Orthorhombic SrPdPt from first principles

SrPdPt was modelled from SrPt2 (Fd-3m) by making a 1 + 1 superlattice of Pt and Pd (001) planes.

Structure relaxed by r2SCAN in the program VASP. Also run on that structure: PBEsol (Quantum ESPRESSO). Relaxed separately: PBE (VASP) and the machine-learned potential PET-OMat-S.

Computing times, on virtual CPUs of a shared server
Method | k-points | One run
r2SCAN (VASP) | 9×9×9 | not given
r2SCAN (GPAW) | 9×9×9 | 6.2 min on 8 CPUs
PBE (VASP) | 9×9×9 | not given
PBEsol (Quantum ESPRESSO) | 9×9×9 | not given
LAK (VASP) | 9×9×9 | not given
PET-OMat-S | n/a | under 1 s on 1 CPU
One run is the wall time to compute the 6-atom cell from scratch, at fixed geometry with those k-points, plus any analysis of its bands, orbitals and charges, which differs between methods.

The density of states is a broadened average over interpolated bands, and can be 20% or more from the value at the Fermi level itself.

Property | r2SCAN | PBE | PET-OMat-S | PBEsol
Formation energy (eV/atom) | −0.817 | −0.746 | −0.758 | n/a
Volume per atom (Å³) | 20.12 | 20.57 | 20.58 | n/a
Bulk modulus (GPa) | n/a | n/a | 95 | n/a
Density of states within 0.4 eV of E_F (states/eV per atom) | 0.46 | 0.51 | n/a | 0.52

It has no band gap in r2SCAN, and the states at the Fermi level are mainly Pt d and Pd d.

At 0 K, PET-OMat-S finds no imaginary vibration in a supercell of 48 atoms.

Orthorhombic, Imma (No. 74), with a = 5.511 Å, b = 5.572 Å, c = 7.862 Å
Sr 4e (0, 1/4, 0.123)
Pd 4b (0, 0, 1/2)
Pt 4d (1/4, 1/4, 3/4)